Crystal record: CuScSn2O6 (Pmm2)

CuScSn2O6 was built from CuInSn2O6 (Pmm2; itself made from PbTiO3 by substitution) by replacing In by Sc.

How was it computed?
VASP relaxed the cell in PBEsol, with PBE PAW potentials (O, Sc_sv, Cu, Sn_d), a 520 eV cutoff, Gaussian smearing of 0.1 eV. A copy was also relaxed with the machine-learned potential MACE-MPA-0.

Computing times, on virtual CPUs of a shared server
Method | k-points | One run
PBEsol (VASP) | 9×4×6 | 2.4 min on 2 CPUs
r2SCAN (VASP) | 9×4×6 | 5.6 min on 4 CPUs
HSE03 (VASP) | 5×2×3 | 7.9 min on 4 CPUs
MACE-MPA-0 | n/a | under 1 s on 1 CPU
One run is the wall time to compute the 10-atom cell from scratch, at fixed geometry with those k-points, plus any analysis of its bands, orbitals and charges, which differs between methods.

An atom moved by 1.2 Å as the cell relaxed, so its bonds may not be those that it was built with. The density of states is a broadened average over interpolated bands, and can be 20% or more from the value at the Fermi level itself. The orbitals' densities at the program's own Fermi level add up to more than the PBEsol density of states. Two such values in three are over 10% too low, and some by half.

Where are the atoms?
The crystal is orthorhombic (Pmm2). Its primitive cell in POSCAR format:
CuScSn2O6
1.0
3.2156 0 0
0 7.6323 0
0 0 4.9686
O Cu Sc Sn
6 1 1 2
Direct
0.5 0 0.557
0 0.2986 0.6256
0.5 0.1617 0.0245
0.5 0.5 0.1965
0 0.7014 0.6256
0.5 0.8383 0.0245
0 0.5 0.9206
0 0 0.8651
0.5 0.2588 0.3902
0.5 0.7412 0.3902

What does the calculation predict?
Formation energy (eV/atom): PBEsol gives −1.787, MACE-MPA-0 gives −1.841
Volume per atom (Å³): PBEsol gives 12.19, MACE-MPA-0 gives 12.68
Density of states at E_F (states/eV per atom): PBEsol gives 0.12

It has no band gap in PBEsol, and the states at the Fermi level are mainly Cu d.

What is known of its stability?
At 0 K, MACE-MPA-0 finds a vibration that is very soft or unstable.